Crystal record: Cd2Mn2Nb2O9 (P-3c1)

The starting structure is that of Mg2Mn2Ta2O9 (P-3c1), with Ta replaced by Nb, and Mg replaced by Cd.

VASP relaxed the atoms and the lattice in PBE+U, with PBE PAW potentials (O, Mn_pv, Nb_pv, Cd), a 520 eV cutoff, Gaussian smearing of 0.05 eV, U = 3.9 eV on Mn d and 5×5×2 k-points along the computed cell's own vectors. r2SCAN was run once at that geometry, with no U, from the same starting spins. The spins are collinear and spin–orbit coupling is left out, so no moment has an orbital part. An atom's moment is the part within a sphere round it, so the atoms' moments needn't add up to the cell's. In a test, such moments on V to Ni lay typically 0.2 to 0.4 μB from measured ordered moments. In a test, a search of spin orders like the one below ended with antiparallel spins for three in four known antiferromagnets, and with parallel ones for seven in eight ferromagnets.

Computing times, on virtual CPUs of a shared server
Method | k-points | Work | Runs | Total CPU time
PBE+U (VASP) | 5×5×2 | 1 cell of 30 atoms, relaxed | 6 | 4.9 h
r2SCAN (VASP) | 5×5×2 | 1 cell of 30 atoms, fixed geometry | 1 | 69 min
A total includes any relaxation, mostly from another method's geometry, and further runs for band edges, spin states, other properties or references, whose cells and meshes can differ.

The PBE+U formation energy is against the pure elements, each relaxed by the same method but with no U on Mn. It includes the fitted corrections of Wang et al. (2021) that the Materials Project uses: −0.687 eV for each O and −1.668 eV for each Mn. In a test on known compounds, such values lay typically 0.05 eV per atom from measured enthalpies, and over 0.18 in one case of ten. It doesn't show whether the crystal is stable against other compounds.

Net spin moment of the 30-atom cell: PBE+U gives 0.00 μB, r2SCAN gives 0.00 μB
Formation energy: PBE+U gives −2.344 eV/atom
Volume: PBE+U gives 12.89 Å³ per atom

In PBE+U the state given has antiparallel spins that cancel, and a gap at the computed k-points. Its spins started with sizes of 5 μB on Mn. The crystal was first relaxed from a start with parallel spins, and two other patterns of signs were then tried at that geometry. The lower lay 21 meV per atom of Mn below the first state, so it was relaxed in its turn and is the one given. The first had parallel spins, with a net moment of 20.00 μB for this cell. An order that wasn't tried may lie lower. The relaxation kept the symmetry of the atoms and their starting spins. Any distortions of under 0.02 Å were then averaged out.

The crystal is trigonal (P-3c1). Its 30-atom cell in fractional coordinates:
a, b, c = 5.543, 5.543, 14.537 Å; α, β, γ = 90°, 90°, 120°
O 0.2619 0 0.75
O 0.7381 0 0.25
O 0 0.2619 0.75
O 0 0.7381 0.25
O 0.7381 0.7381 0.75
O 0.2619 0.2619 0.25
O 0.3253 0.3075 0.5832
O 0.6747 0.6925 0.4168
O 0.6925 0.0179 0.5832
O 0.3075 0.3253 0.9168
O 0.3075 0.9821 0.4168
O 0.6925 0.6747 0.0832
O 0.9821 0.6747 0.5832
O 0.0179 0.6925 0.9168
O 0.0179 0.3253 0.4168
O 0.9821 0.3075 0.0832
O 0.6747 0.9821 0.9168
O 0.3253 0.0179 0.0832
Mn 0.3333 0.6667 0.516
Mn 0.6667 0.3333 0.484
Mn 0.6667 0.3333 0.984
Mn 0.3333 0.6667 0.016
Nb 0 0 0.639
Nb 0 0 0.361
Nb 0 0 0.861
Nb 0 0 0.139
Cd 0.3333 0.6667 0.7984
Cd 0.6667 0.3333 0.2016
Cd 0.6667 0.3333 0.7016
Cd 0.3333 0.6667 0.2984

Spin moments in μB, in the same order of atoms:
PBE+U: 0.00 0.00 0.00 0.00 0.00 0.00 0.00 0.00 0.00 0.00 0.00 0.00 0.00 0.00 0.00 0.00 0.00 0.00 4.61 −4.61 4.61 −4.61 0.01 −0.01 0.01 −0.01 0.00 0.00 0.00 0.00
r2SCAN: 0.00 0.00 0.00 0.00 0.00 0.00 0.00 0.00 0.00 0.00 0.00 0.00 0.00 0.00 0.00 0.00 0.00 0.00 4.53 −4.53 4.53 −4.53 0.01 −0.01 0.01 −0.01 0.00 0.00 0.00 0.00